Relaxed structures: Pt2Cu

Films of Pt2Cu were cut with (001) or (010) faces. Each has the bulk's composition, and bare surfaces. The in-plane lattice was held at the bulk's, and all atoms relaxed.

Pt2Cu (Cmcm), relaxed in r2SCAN (our DFT code):
{"group": "Cmcm", "cell": {"a": 3.783, "b": 11.568, "c": 3.882}, "sites": [["Cu", "4c", 0, 0.4184, 0.75], ["Pt", "4c", 0, 0.0787, 0.75], ["Pt", "4c", 0, 0.246, 0.25]]}

Pt2Cu (Cmcm), relaxed in PBEsol (our DFT code):
{"group": "Cmcm", "cell": {"a": 3.766, "b": 11.474, "c": 3.866}, "sites": [["Cu", "4c", 0, 0.4184, 0.75], ["Pt", "4c", 0, 0.0791, 0.75], ["Pt", "4c", 0, 0.2465, 0.25]]}

Pt2Cu (Cmcm), relaxed in r2SCAN+SOC (our DFT code):
{"group": "Cmcm", "cell": {"a": 3.795, "b": 11.551, "c": 3.872}, "sites": [["Cu", "4c", 0, 0.4185, 0.75], ["Pt", "4c", 0, 0.0791, 0.75], ["Pt", "4c", 0, 0.2463, 0.25]]}

Pt2Cu (Cmcm), relaxed in rev-vdW-DF2 (CP2K):
{"group": "Cmcm", "cell": {"a": 3.826, "b": 11.593, "c": 3.904}, "sites": [["Cu", "4c", 0, 0.4187, 0.75], ["Pt", "4c", 0, 0.0794, 0.75], ["Pt", "4c", 0, 0.2469, 0.25]]}

The (001) surface of Pt2Cu (Cmcm), 9.7 Å film, relaxed in r2SCAN (our DFT code):
15
Lattice="3.7829 0 0 -1.8915 5.7842 0 0 0 20.7324" pbc="T T F"
Pt 0 2.884 6.525
Cu 1.891 0.936 6.552
Pt 1.891 4.857 6.552
Pt 0 0.918 8.425
Pt 1.891 2.92 8.446
Cu 0 4.845 8.433
Cu 1.891 0.932 10.366
Pt 0 2.843 10.366
Pt 1.891 4.873 10.366
Pt 0 0.918 12.307
Pt 1.891 2.92 12.286
Cu 0 4.845 12.299
Cu 1.891 0.936 14.18
Pt 0 2.884 14.207
Pt 1.891 4.857 14.181

The (001) surface of Pt2Cu (Cmcm), 9.7 Å film, relaxed in PBEsol (our DFT code):
15
Lattice="3.766 0 0 -1.883 5.7372 0 0 0 20.7324" pbc="T T F"
Pt 0 2.863 6.539
Cu 1.883 0.93 6.569
Pt 1.883 4.812 6.567
Pt 0 0.915 8.435
Pt 1.883 2.892 8.449
Cu 0 4.807 8.442
Cu 1.883 0.926 10.366
Pt 0 2.829 10.366
Pt 1.883 4.827 10.366
Pt 0 0.915 12.298
Pt 1.883 2.892 12.284
Cu 0 4.807 12.291
Cu 1.883 0.93 14.163
Pt 0 2.863 14.194
Pt 1.883 4.812 14.165

The (001) surface of Pt2Cu (Cmcm), 9.7 Å film, relaxed in r2SCAN+SOC (our DFT code):
15
Lattice="3.7945 0 0 -1.8973 5.7754 0 0 0 20.7324" pbc="T T F"
Pt 0 2.885 6.537
Cu 1.897 0.94 6.563
Pt 1.897 4.847 6.556
Pt 0 0.917 8.426
Pt 1.897 2.913 8.447
Cu 0 4.838 8.437
Cu 1.897 0.929 10.366
Pt 0 2.835 10.366
Pt 1.897 4.859 10.366
Pt 0 0.917 12.306
Pt 1.897 2.913 12.286
Cu 0 4.838 12.295
Cu 1.897 0.94 14.169
Pt 0 2.885 14.195
Pt 1.897 4.847 14.177

The (001) surface of Pt2Cu (Cmcm), 9.7 Å film, relaxed in rev-vdW-DF2 (CP2K):
15
Lattice="3.8265 0 0 -1.9132 5.7963 0 0 0 20.7324" pbc="T T F"
Cu 1.913 0.944 6.499
Pt 0 2.898 6.506
Pt 1.913 4.858 6.526
Pt 0 0.923 8.414
Pt 1.913 2.917 8.437
Cu 0 4.856 8.436
Cu 1.913 0.937 10.366
Pt 0 2.855 10.366
Pt 1.913 4.874 10.366
Pt 0 0.923 12.319
Pt 1.913 2.917 12.295
Cu 0 4.856 12.296
Cu 1.913 0.944 14.234
Pt 0 2.898 14.227
Pt 1.913 4.858 14.206

The (010) surface of Pt2Cu (Cmcm), 11.5 Å film, relaxed in r2SCAN (our DFT code):
12
Lattice="3.8821 0 0 0 3.7829 0 0 0 22.6584" pbc="T T F"
Pt 0.971 0 6.517
Cu 2.912 1.891 6.51
Pt 2.912 0 8.398
Pt 0.971 1.891 8.481
Cu 0.971 0 10.384
Pt 2.912 1.891 10.422
Pt 0.971 1.891 12.236
Cu 2.912 0 12.274
Pt 2.912 1.891 14.177
Pt 0.971 0 14.261
Pt 2.912 0 16.142
Cu 0.971 1.891 16.148

The (010) surface of Pt2Cu (Cmcm), 11.5 Å film, relaxed in PBEsol (our DFT code):
12
Lattice="3.8661 0 0 0 3.766 0 0 0 22.6584" pbc="T T F"
Pt 0.967 0 6.56
Cu 2.9 1.883 6.55
Pt 2.9 0 8.433
Pt 0.967 1.883 8.493
Cu 0.967 0 10.392
Pt 2.9 1.883 10.425
Pt 0.967 1.883 12.233
Cu 2.9 0 12.266
Pt 0.967 0 14.225
Pt 2.9 1.883 14.165
Pt 2.9 0 16.099
Cu 0.967 1.883 16.108

The (010) surface of Pt2Cu (Cmcm), 11.5 Å film, relaxed in r2SCAN+SOC (our DFT code):
12
Lattice="3.8726 0 0 0 3.7945 0 0 0 22.6584" pbc="T T F"
Pt 0.968 0 6.518
Cu 2.904 1.897 6.537
Pt 2.904 0 8.412
Pt 0.968 1.897 8.473
Cu 0.968 0 10.385
Pt 2.904 1.897 10.42
Pt 0.968 1.897 12.238
Cu 2.904 0 12.273
Pt 0.968 0 14.247
Pt 2.904 1.897 14.186
Pt 2.904 0 16.141
Cu 0.968 1.897 16.122

The (010) surface of Pt2Cu (Cmcm), 11.5 Å film, relaxed in rev-vdW-DF2 (CP2K):
12
Lattice="3.9037 0 0 0 3.8265 0 0 0 22.6584" pbc="T T F"
Cu 2.928 1.913 6.442
Pt 0.976 0 6.506
Pt 2.928 0 8.399
Pt 0.976 1.913 8.456
Cu 0.976 0 10.378
Pt 2.928 1.913 10.411
Pt 0.976 1.913 12.248
Cu 2.928 0 12.28
Pt 2.928 1.913 14.202
Pt 0.976 0 14.259
Pt 2.928 0 16.153
Cu 0.976 1.913 16.216
